Computed properties of In5Ga3NAs7 (R3)

This crystal was modelled from Ga8NAs7 (R3; itself made from GaAs by substitution) by replacing 62.5% of the Ga by In in an ordered pattern.

VASP relaxed the cell in r2SCAN, with PBE PAW potentials (N, Ga_d, As, In_d), a 520 eV cutoff, Gaussian smearing of 0.02 eV. A copy was also relaxed with PBEsol (VASP) and the machine-learned potential PET-OMat-S.

Computing times, on virtual CPUs of a shared Intel Xeon server
Method | k-points | One run
r2SCAN (VASP) | 4×4×4 | 2.9 min on 6 CPUs
PBEsol (VASP) | 4×4×4 | 3.8 min on 2 CPUs
MGGAC (VASP) | 4×4×4 | 5.7 min on 2 CPUs
r2SCAN0 (VASP) | 2×2×2 | 4.5 min on 8 CPUs
HSE06 (VASP) | 2×2×2 | 3.7 min on 8 CPUs
PET-OMat-S | n/a | under 1 s on 1 CPU
One run is the wall time to compute the 16-atom cell from scratch, at fixed geometry with those k-points, plus any analysis of its bands, orbitals and charges, which differs between methods.

A review of the runs doubts the band gap from r2SCAN0 (VASP), as the run may have ended in a false, metastable or unconverged electronic or spin state. A review of the runs doubts the band gap from r2SCAN0 (VASP), as the k-mesh, or the interpolation on it, may be too coarse.

{"space_group": "R3 (No. 146, hexagonal axes)", "abc_angstrom": [10.041, 10.041, 12.408], "angles": [90, 90, 120], "sites": [["N", "3a", 0, 0, 0.1508], ["In", "3a", 0, 0, 0.3322], ["In", "9b", 0.4511, 0.0546, 0.2141], ["In", "3a", 0, 0, 0.6396], ["Ga", "9b", 0.186, 0.2205, 0.1212], ["As", "9b", 0.3283, 0.3905, 0.2934], ["As", "3a", 0, 0, 0.8495], ["As", "9b", 0.0974, 0.3868, 0.0472]]}

Formation energy (eV/atom): r2SCAN gives −0.146, PBEsol gives −0.042, PET-OMat-S gives −0.042
Volume per atom (Å³): r2SCAN gives 22.57, PBEsol gives 22.07, PET-OMat-S gives 23.36
Bulk modulus (GPa): PET-OMat-S gives 51

It has no band gap in r2SCAN. r2SCAN0 typically makes a semiconductor's gap 0.7 eV too wide. The hybrid r2SCAN0 in the program VASP disagrees on the band gap, giving 0.60 eV. The tight-binding model GFN1-xTB has no result, as it failed a test of convergence.

At 0 K, PET-OMat-S finds no imaginary vibration at the zone centre. Its r2SCAN energy of mixing from Ga8NAs7 and In8NAs7 in the R3 structure is +53 meV/atom.